Relaxed structures: CsVAs2Te7

In CsVAs2Te7, every V atom was replaced by Mn or Ni. Each began in the structure of CsVAs2Te7, and the atoms and the lattice relaxed within its symmetry.

CsVAs2Te7 (C2), spin-polarized, relaxed in PBE:
{"group": "C2", "cell": {"a": 10.8, "b": 11.725, "c": 7.583, "beta": 100.69}, "sites": [["As", "4c", 0.1766, 0.8646, 0.5574], ["Cs", "2a", 0, 0.1474, 0], ["Te", "2b", 0, 0.0277, 0.5], ["Te", "4c", 0.1306, 0.451, 0.2251], ["Te", "4c", 0.1718, 0.6261, 0.686], ["Te", "4c", 0.2102, 0.3857, 0.7272], ["V", "2b", 0, 0.4823, 0.5]]}
